Computed properties of SrNiZnSi (R3m)

This crystal was modelled from SrNiCuSi (R3m) by replacing Cu by Zn.

We optimised the atoms and lattice with plane-wave r2SCAN in VASP, keeping the symmetry. We then ran RPA@r2SCAN (VASP) on the result. For comparison we relaxed it with PBEsol (VASP) and the machine-learned potential SevenNet-l3i5.

Computing times, on virtual CPUs of a shared Intel Xeon server
Method | k-points | One run
r2SCAN (VASP) | 11×11×11 | 6.6 min on 2 CPUs
PBEsol (VASP) | 11×11×11 | 1.8 min on 1 CPU
r2SCAN-L (VASP) | 11×11×11 | 8.7 min on 1 CPU
RPA@r2SCAN (VASP) | n/a | 1.8 h on 16 CPUs
SevenNet-l3i5 | n/a | under 1 s on 1 CPU
One run is the wall time to compute the 4-atom cell from scratch, at fixed geometry with those k-points, plus any analysis of its bands, orbitals and charges, which differs between methods. The RPA's time for a cell covers about twenty starts of its program, on the primitive cell and several k-meshes, which count as one run.

The properties listed below are for a state with no moment on Ni. The RPA's numerical error is about 5 meV per atom in a crystal with a clear gap and 15 in one without, or at times three times that, so it doesn't resolve smaller differences. Its formation energies count from magnetic elements whose own energies can be 0.1 to 0.2 eV per atom off. The Fermi velocity is from interpolated bands, which at times puts it 10 to 20% too low. The density of states is a broadened average over interpolated bands, and can be 20% or more from the value at the Fermi level itself.

The crystal is trigonal (R3m). Its primitive cell in POSCAR format:
SrNiZnSi
1.0
4.0913 0 0
-2.0456 -3.5431 0
0 2.3621 -5.4842
Si Ni Zn Sr
1 1 1 1
Direct
0.5237 0.0473 0.571
0.1835 0.367 0.5505
0.805 0.6101 0.4151
0.9973 0.9946 0.9919

Property | r2SCAN | PBEsol | RPA@r2SCAN | SevenNet-l3i5
Formation energy (eV/atom) | −0.398 | −0.401 | −0.329 | −0.406
Volume per atom (Å³) | 19.87 | 19.46 | n/a | 20.12
Bulk modulus (GPa) | n/a | n/a | n/a | 64
Density of states at E_F (states/eV per atom) | 0.53 | 0.55 | n/a | n/a
Mean Fermi velocity (10⁵ m/s) | 4.9 | 4.8 | n/a | n/a

It has no band gap in r2SCAN.

At 0 K, SevenNet-l3i5 finds no imaginary vibration in a supercell of 32 atoms.